Sr3CaSO3 (Amm2)

This crystal was derived from Sr3CaO4 (Cmmm) by replacing 25% of the O by S in an ordered pattern.

Structure relaxed by r2SCAN in our DFT code. Also run on that structure: the hybrid HSE06 (our DFT code). Relaxed separately: PBEsol (our DFT code).

Computing times, on virtual CPUs of a shared AMD EPYC server
Method | k-points | One run
r2SCAN (our DFT code) | 4×4×7 | 42 s on 1 CPU
PBEsol (our DFT code) | 4×4×7 | 21 s on 1 CPU
r2SCAN+D3(BJ)-ATM (our DFT code) | 4×4×7 | 18 s on 1 CPU
MS-PBEl (VASP) | 4×4×7 | not given
HSE06 (our DFT code) | 3×3×4 | 48 s on 1 CPU
DSH (our DFT code) | 3×3×4 | 61 s on 1 CPU
One run is the wall time to compute the 8-atom cell from scratch, at fixed geometry with those k-points, plus any analysis of its bands, orbitals and charges, which differs between methods. One run of DSH (our DFT code) leaves out the run for its permittivity. Semilocal runs correct the energies, forces and stresses of HSE06 (our DFT code) for a coarse k-mesh, and a single run's time leaves them out.

A machine-learned potential finds that this structure, once disturbed, distorts and gains at least 7 meV per atom. The formation energy's elemental references include the S8 molecule. The HSE06 k-mesh is coarse, which can put its gap about 0.05 eV off.

The crystal is orthorhombic (Amm2). Its primitive cell in fractional coordinates:
a, b, c = 6.555, 6.555, 3.722 Å; α, β, γ = 90°, 90°, 110.3°
S 0.2629 0.2629 0.5
O 0.7398 0.7398 0.5
O 0.7521 0.2536 0
O 0.2536 0.7521 0
Ca 0.5229 0.5229 0
Sr 0.9778 0.9778 0
Sr 0.9845 0.5063 0.5
Sr 0.5063 0.9845 0.5

Ca has 4 O at 2.47 to 2.69 and 2 S at 2.69 Å.

Band gap (eV): r2SCAN gives 3.15, HSE06 gives 3.94, PBEsol gives 2.56
Formation energy (eV/atom): r2SCAN gives −2.753, PBEsol gives −2.570
Volume per atom (Å³): r2SCAN gives 18.75, PBEsol gives 18.28
Harmonic-mean hole mass (m_e): r2SCAN gives 0.82, HSE06 gives 0.72, PBEsol gives 0.71
Long-wavelength refractive index: r2SCAN gives 1.97, PBEsol gives 2.08

In r2SCAN the gap is direct; the valence edge is mainly O p and S p; the conduction edge is mainly Sr d and Ca d. The hybrid DSH in our DFT code disagrees on the band gap, giving 5.12 eV.

At 0 K, r2SCAN finds it unstable, with imaginary vibration at the zone centre (down to 99i cm⁻¹).